Crystal record: Ge2Mg2SeTe3 (P4/mmm)

Ge2Mg2SeTe3 was modelled from Pb2Sn2SeTe3 (P4/mmm; itself made from PbSnTe2 by substitution) by replacing Pb by Ge, then replacing Sn by Mg.

PBE: plane-wave DFT (VASP), gave the structure
PET-OMat-S: machine-learned potential, relaxed for itself

Computing times, on virtual CPUs of a shared server
Method | k-points | One run
PBE (VASP) | 8×8×3 | 3.6 min on 1 CPU
PET-OMat-S | n/a | under 1 s on 1 CPU
One run is the wall time to compute the 8-atom cell from scratch, at fixed geometry with those k-points, plus any analysis of its bands, orbitals and charges, which differs between methods.

A machine-learned potential finds that this structure, once disturbed, distorts and gains at least 8 meV per atom.

The crystal is tetragonal (P4/mmm). Its primitive cell in fractional coordinates:
a, b, c = 4.182, 4.182, 11.755 Å; α, β, γ = 90°, 90°, 90°
Se 0 0 0.5
Mg 0.5 0.5 0
Mg 0.5 0.5 0.5
Te 0 0 0
Te 0.5 0.5 0.7457
Te 0.5 0.5 0.2543
Ge 0 0 0.7388
Ge 0 0 0.2612

Ge has 1 Se at 2.81 and 5 Te at 2.96 to 3.07 Å.

Property | PBE | PET-OMat-S
Formation energy (eV/atom) | −0.498 | −0.498
Volume per atom (Å³) | 25.70 | 25.70

It has no band gap in PBE.

At 0 K, PET-OMat-S finds it unstable, with imaginary vibration at the zone centre (down to 101i cm⁻¹).